Relaxed structures: NbMoS3Se

In NbMoS3Se, one S atom in 12 (site 2 of 3) was replaced by Br or Te. All runs used one cell of 24 atoms, in which the atoms and the lattice relaxed.

Br substituting for S (site 2 of 3) in NbMoS3Se (P3m1), 1 in 12, relaxed in PBE+D3(BJ) (VASP):
{"group": "P3m1", "cell": {"a": 6.523, "c": 12.07}, "sites": [["Br", "1a", 0, 0, 0.1017], ["Mo", "1b", "1/3", "2/3", 0.2474], ["Mo", "3d", 0.3386, 0.1693, 0.2458], ["Nb", "1a", 0, 0, 0.7501], ["Nb", "3d", 0.0035, 0.5017, 0.7501], ["S", "1b", "1/3", "2/3", 0.6181], ["S", "1b", "1/3", "2/3", 0.8822], ["S", "3d", 0.0008, 0.5004, 0.1211], ["S", "3d", 0.3338, 0.1669, 0.6199], ["S", "3d", 0.3348, 0.1674, 0.8802], ["Se", "1a", 0, 0, 0.3839], ["Se", "3d", 0.5012, 0.0023, 0.3884]]}

Te substituting for S (site 2 of 3) in NbMoS3Se (P3m1), 1 in 12, relaxed in PBE+D3(BJ) (VASP):
{"group": "P3m1", "cell": {"a": 6.552, "c": 12.24}, "sites": [["Mo", "1b", "1/3", "2/3", 0.2481], ["Mo", "3d", 0.3402, 0.1701, 0.2487], ["Nb", "1a", 0, 0, 0.7483], ["Nb", "3d", 0.0046, 0.5023, 0.7495], ["S", "1b", "1/3", "2/3", 0.6197], ["S", "1b", "1/3", "2/3", 0.8801], ["S", "3d", 0.3341, 0.167, 0.8769], ["S", "3d", 0.3347, 0.1673, 0.6212], ["S", "3d", 0.5, 0, 0.1256], ["Se", "1a", 0, 0, 0.3819], ["Se", "3d", 0.0016, 0.5008, 0.3874], ["Te", "1a", 0, 0, 0.094]]}
